Relaxed structures: GdCuSTe

A uniaxial stress strained GdCuSTe along [0001]. Positive strain is tensile. Indices refer to the conventional cell of the ordered crystal (R-3m). The atoms and the rest of the lattice relaxed, so that the only stress is the imposed one.

GdCuSTe (R-3m), -1% uniaxial strain along [0001], spin-polarized, relaxed in PBEsol (VASP):
{"group": "R-3m", "cell": {"a": 4.393, "c": 33.01}, "sites": [["Cu", "6c", 0, 0, 0.3035], ["Gd", "6c", 0, 0, 0.112], ["S", "6c", 0, 0, 0.1968], ["Te", "6c", 0, 0, 0.3836]]}

GdCuSTe (R-3m), -0.5% uniaxial strain along [0001], spin-polarized, relaxed in PBEsol (VASP):
{"group": "R-3m", "cell": {"a": 4.385, "c": 33.177}, "sites": [["Cu", "6c", 0, 0, 0.3039], ["Gd", "6c", 0, 0, 0.112], ["S", "6c", 0, 0, 0.1966], ["Te", "6c", 0, 0, 0.3836]]}

GdCuSTe (R-3m), +0.5% uniaxial strain along [0001], spin-polarized, relaxed in PBEsol (VASP):
{"group": "R-3m", "cell": {"a": 4.371, "c": 33.51}, "sites": [["Cu", "6c", 0, 0, 0.3052], ["Gd", "6c", 0, 0, 0.112], ["S", "6c", 0, 0, 0.1964], ["Te", "6c", 0, 0, 0.3838]]}

GdCuSTe (R-3m), +1% uniaxial strain along [0001], spin-polarized, relaxed in PBEsol (VASP):
{"group": "R-3m", "cell": {"a": 4.364, "c": 33.677}, "sites": [["Cu", "6c", 0, 0, 0.3056], ["Gd", "6c", 0, 0, 0.112], ["S", "6c", 0, 0, 0.1963], ["Te", "6c", 0, 0, 0.3838]]}

GdCuSTe (R-3m), +1% uniaxial strain along [0001], other dimensions held, spin-polarized, relaxed in PBEsol (VASP):
{"group": "R-3m", "cell": {"a": 4.379, "c": 33.677}, "sites": [["Cu", "6c", 0, 0, 0.3054], ["Gd", "6c", 0, 0, 0.1121], ["S", "6c", 0, 0, 0.1964], ["Te", "6c", 0, 0, 0.3838]]}
